Computed properties of Y3MnAl3Si2 (P-62m)

This crystal was modelled from Y3MnAl3Ge2 (P-62m) by replacing Ge by Si.

The geometry is from PBEsol (VASP, 500 eV cutoff) under symmetry constraints. Values from the machine-learned potential SevenNet-0 and MS2 (GPAW) follow a separate relaxation.

Computing times, on virtual CPUs of a shared Intel Xeon server
Method | k-points | One run
PBEsol (VASP) | 6×6×8 | not given
MS2 (GPAW) | 6×6×8 | 4.2 min on 8 CPUs
SevenNet-0 | n/a | under 1 s on 1 CPU
PBEsol+DMFT (w2dynamics) | 10×6×6 | not given
One run is the wall time to compute the 9-atom cell from scratch, at fixed geometry with those k-points, plus any analysis of its bands, orbitals and charges, which differs between methods. DMFT's k-points and times are for primitive cells, which can have fewer atoms, and one run covers its bands and all the iterations of its loop.

The formation energy's elemental references include antiferromagnetic fcc Mn. The anisotropy is the energy with the spins across an axis, as a mean over such directions, less that with them along it. Here that axis is the crystal's main axis of symmetry. It is the spin-orbit part alone, with no dipolar or shape energy, for a perfectly ordered crystal at 0 K, from the magnetic force theorem on a finer k-mesh than the one listed (in the first method, 11×11×16). In tests on 17 metals, PBEsol gave the measured sign for 16, but came within a factor of two for only 10. The spins were started parallel, and another order may lie lower.

Property | Method and value
Formation energy (eV/atom) | PBEsol gives −0.644, SevenNet-0 gives −0.633, MS2 gives −0.628
Spin moment per atom (μB) | PBEsol gives 0.21, MS2 gives 0.25
Volume per atom (Å³) | PBEsol gives 18.69, SevenNet-0 gives 19.22, MS2 gives 19.06
Magnetocrystalline anisotropy (positive for an easy axis), in meV/atom | PBEsol gives −0.032

It has no band gap in PBEsol, and the states at the Fermi level are mainly Mn d and Y d. OFR2 in the program VASP has no result, as it failed a test of convergence. Dynamical mean-field theory (PBEsol+DMFT in w2dynamics; U = 6 eV and J = 0.76 eV on Mn d) describes the paramagnet at 600 K. Such results depend on U and J. The paramagnet is a metal whose carriers scatter strongly off the large moments of Mn, so no mass enhancement is given. It has unscreened d moments of up to 2.3 μB.

At 0 K, SevenNet-0 finds no imaginary vibration in a supercell of 72 atoms.

The crystal is hexagonal (P-62m). Its primitive cell in POSCAR format:
Y3MnAl3Si2
1.0
6.821 0 0
-3.4105 5.9071 0
0 0 4.174
Al Mn Si Y
3 1 2 3
Direct
0.7648 0 0.5
0.2352 0.2352 0.5
0 0.7648 0.5
0 0 0
0.3333 0.6667 0.5
0.6667 0.3333 0.5
0.4142 0 0
0.5858 0.5858 0
0 0.4142 0